Crystal record: Hf2AlN (Immm)

This crystal was modelled from Hf2TiN (Immm) by replacing Ti by Zr, then replacing Zr by Al.

Structure relaxed by r2SCAN in our DFT code. Relaxed separately: the hybrid HSE06 (our DFT code), PBEsol (our DFT code) and the machine-learned potential SevenNet-l3i5.

Computing times, on virtual CPUs of a shared AMD EPYC server
Method | k-points | One run
r2SCAN (our DFT code) | 12×12×12 | 59 s on 1 CPU
PBEsol (our DFT code) | 12×12×12 | 49 s on 1 CPU
r2SCAN+SOC (our DFT code) | 12×12×12 | 95 s on 2 CPUs
HSE06 (our DFT code) | 10×10×10 | 39 s on 6 CPUs
SevenNet-l3i5 | n/a | under 1 s on 1 CPU
One run is the wall time to compute the 4-atom cell from scratch, at fixed geometry with those k-points, plus any analysis of its bands, orbitals and charges, which differs between methods.

The Fermi velocity is from interpolated bands, which at times puts it 10 to 20% too low. HSE06 tends to make a metal's bands too wide and its moments too large, so a GGA is often nearer to measurement. The density of states is a broadened average over interpolated bands, and can be 20% or more from the value at the Fermi level itself.

data_Hf2AlN
_symmetry_space_group_name_H-M 'Immm'
_symmetry_Int_Tables_number 71
_cell_length_a 3.232
_cell_length_b 3.888
_cell_length_c 10.001
_cell_angle_alpha 90
_cell_angle_beta 90
_cell_angle_gamma 90
loop_
_atom_site_label
_atom_site_fract_x
_atom_site_fract_y
_atom_site_fract_z
N1 0 0.5 0
Al1 0 0 0
Hf1 0 0 0.3463

Property | r2SCAN | HSE06 | PBEsol | SevenNet-l3i5
Formation energy (eV/atom) | −0.784 | −0.726 | −0.770 | −0.801
Volume per atom (Å³) | 15.71 | 15.76 | 15.50 | 15.56
Bulk modulus (GPa) | n/a | 159 | 155 | 123
Density of states at E_F (states/eV per atom) | 0.49 | 0.41 | 0.53 | n/a
Shear modulus (GPa) | n/a | 95 | 85 | 53
Debye temperature from elasticity (K) | n/a | 397 | 375 | 299
Highest phonon at Γ (cm⁻¹) | 687 | 686 | 638 | 565
Mean Fermi velocity (10⁵ m/s) | 4.5 | 5.3 | 4.3 | n/a

It has no band gap in r2SCAN, and the states at the Fermi level are mainly Hf d. It has none in HSE06 either. Local-orbital LDA in the program SIESTA disagrees on the formation energy, giving −1.021 eV/atom.

At 0 K, r2SCAN finds no imaginary vibration at the zone centre, though SevenNet-l3i5 finds it unstable, with imaginary vibration in a supercell of 64 atoms (down to 26i cm⁻¹).